Relaxed structures: HfMoSi

Shear strain was applied to HfMoSi between [010] and [001]. The strain is the decrease of the right angle between them, in hundredths of a radian. Indices refer to the conventional cell of the ordered crystal (Pnma). Only the atoms relaxed in the strained cells.

HfMoSi (Pnma), +2.25% shear strain between [010] and [001], relaxed in PBEsol (VASP):
{"group": "P2_1/c", "cell": {"a": 3.455, "b": 6.902, "c": 8.767, "beta": 111.91}, "sites": [["Hf", "4e", 0.4181, 0.5443, 0.167], ["Mo", "4e", 0.1908, 0.1332, 0.9371], ["Si", "4e", 0.1122, 0.744, 0.3627]]}

HfMoSi (Pnma), +4.5% shear strain between [010] and [001], relaxed in PBEsol (VASP):
{"group": "P2_1/c", "cell": {"a": 3.456, "b": 6.902, "c": 8.697, "beta": 110.81}, "sites": [["Hf", "4e", 0.4191, 0.5444, 0.1669], ["Mo", "4e", 0.1944, 0.133, 0.9369], ["Si", "4e", 0.1118, 0.7442, 0.3628]]}

HfMoSi (Pnma), +6.75% shear strain between [010] and [001], relaxed in PBEsol (VASP):
{"group": "P2_1/c", "cell": {"a": 3.457, "b": 6.902, "c": 8.626, "beta": 109.7}, "sites": [["Hf", "4e", 0.4201, 0.5444, 0.1668], ["Mo", "4e", 0.1979, 0.1326, 0.9366], ["Si", "4e", 0.1113, 0.7445, 0.3629]]}
